Relaxed structures: LaPbAlTiO6

In LaPbAlTiO6, every Ti atom was replaced by Zr, Nb, Sn or Hf. Each began in the structure of LaPbAlTiO6, and the atoms and the lattice relaxed within its symmetry.

LaPbAlTiO6 (F-43m), unstable to distortion according to a learned potential, relaxed in r2SCAN (our DFT code):
{"group": "F-43m", "cell": {"a": 7.721}, "sites": [["Al", "4c", 0.25, 0.25, 0.25], ["La", "4b", 0, 0, 0.5], ["O", "24g", 0.0031, 0.25, 0.25], ["Pb", "4a", 0, 0, 0], ["Ti", "4d", 0.25, 0.25, 0.75]]}

LaPbAlTiO6 (F-43m), unstable to distortion according to a learned potential, relaxed in PBE (VASP):
{"group": "F-43m", "cell": {"a": 7.779}, "sites": [["Al", "4c", 0.25, 0.25, 0.25], ["La", "4b", 0, 0, 0.5], ["O", "24g", 0.0031, 0.25, 0.25], ["Pb", "4a", 0, 0, 0], ["Ti", "4d", 0.25, 0.25, 0.75]]}

LaPbAlTiO6 (F-43m), unstable to distortion according to a learned potential, relaxed in LDA (our DFT code):
{"group": "F-43m", "cell": {"a": 7.621}, "sites": [["Al", "4c", 0.25, 0.25, 0.25], ["La", "4b", 0, 0, 0.5], ["O", "24g", 0.0032, 0.25, 0.25], ["Pb", "4a", 0, 0, 0], ["Ti", "4d", 0.25, 0.25, 0.75]]}

LaPbAlZrO6 (F-43m), unstable to distortion according to a learned potential, relaxed in PBE (VASP):
{"group": "F-43m", "cell": {"a": 7.982}, "sites": [["Al", "4c", 0.25, 0.25, 0.25], ["La", "4b", 0, 0, 0.5], ["O", "24g", 0.0104, 0.25, 0.25], ["Pb", "4a", 0, 0, 0], ["Zr", "4d", 0.25, 0.25, 0.75]]}

LaPbAlZrO6 (F-43m), unstable to distortion according to a learned potential, relaxed in LDA (our DFT code):
{"group": "F-43m", "cell": {"a": 7.827}, "sites": [["Al", "4c", 0.25, 0.25, 0.25], ["La", "4b", 0, 0, 0.5], ["O", "24g", 0.011, 0.25, 0.25], ["Pb", "4a", 0, 0, 0], ["Zr", "4d", 0.25, 0.25, 0.75]]}

LaPbAlNbO6 (F-43m), unstable to distortion according to a learned potential, relaxed in LDA (our DFT code):
{"group": "F-43m", "cell": {"a": 7.749}, "sites": [["Al", "4c", 0.25, 0.25, 0.25], ["La", "4b", 0, 0, 0.5], ["Nb", "4d", 0.25, 0.25, 0.75], ["O", "24g", 0.0079, 0.25, 0.25], ["Pb", "4a", 0, 0, 0]]}

LaPbAlSnO6 (F-43m), unstable to distortion according to a learned potential, relaxed in PBE (VASP):
{"group": "F-43m", "cell": {"a": 7.935}, "sites": [["Al", "4c", 0.25, 0.25, 0.25], ["La", "4b", 0, 0, 0.5], ["O", "24g", 0.0089, 0.25, 0.25], ["Pb", "4a", 0, 0, 0], ["Sn", "4d", 0.25, 0.25, 0.75]]}

LaPbAlSnO6 (F-43m), unstable to distortion according to a learned potential, relaxed in LDA (our DFT code):
{"group": "F-43m", "cell": {"a": 7.77}, "sites": [["Al", "4c", 0.25, 0.25, 0.25], ["La", "4b", 0, 0, 0.5], ["O", "24g", 0.009, 0.25, 0.25], ["Pb", "4a", 0, 0, 0], ["Sn", "4d", 0.25, 0.25, 0.75]]}

LaPbAlHfO6 (F-43m), unstable to distortion according to a learned potential, relaxed in PBE (VASP):
{"group": "F-43m", "cell": {"a": 7.953}, "sites": [["Al", "4c", 0.25, 0.25, 0.25], ["Hf", "4d", 0.25, 0.25, 0.75], ["La", "4b", 0, 0, 0.5], ["O", "24g", 0.0092, 0.25, 0.25], ["Pb", "4a", 0, 0, 0]]}

LaPbAlHfO6 (F-43m), unstable to distortion according to a learned potential, relaxed in LDA (our DFT code):
{"group": "F-43m", "cell": {"a": 7.806}, "sites": [["Al", "4c", 0.25, 0.25, 0.25], ["Hf", "4d", 0.25, 0.25, 0.75], ["La", "4b", 0, 0, 0.5], ["O", "24g", 0.0101, 0.25, 0.25], ["Pb", "4a", 0, 0, 0]]}

LaPbAlZrO6 (F-43m), held on the lattice of LaPbAlTiO6, relaxed in r2SCAN (our DFT code):
{"group": "F-43m", "cell": {"a": 7.721}, "sites": [["Al", "4c", 0.25, 0.25, 0.25], ["La", "4b", 0, 0, 0.5], ["O", "24g", 0.0118, 0.25, 0.25], ["Pb", "4a", 0, 0, 0], ["Zr", "4d", 0.25, 0.25, 0.75]]}

LaPbAlZrO6 (F-43m), held on the lattice of LaPbAlTiO6, relaxed in PBE (VASP):
{"group": "F-43m", "cell": {"a": 7.779}, "sites": [["Al", "4c", 0.25, 0.25, 0.25], ["La", "4b", 0, 0, 0.5], ["O", "24g", 0.0115, 0.25, 0.25], ["Pb", "4a", 0, 0, 0], ["Zr", "4d", 0.25, 0.25, 0.75]]}

LaPbAlZrO6 (F-43m), held on the lattice of LaPbAlTiO6, relaxed in LDA (our DFT code):
{"group": "F-43m", "cell": {"a": 7.621}, "sites": [["Al", "4c", 0.25, 0.25, 0.25], ["La", "4b", 0, 0, 0.5], ["O", "24g", 0.0121, 0.25, 0.25], ["Pb", "4a", 0, 0, 0], ["Zr", "4d", 0.25, 0.25, 0.75]]}
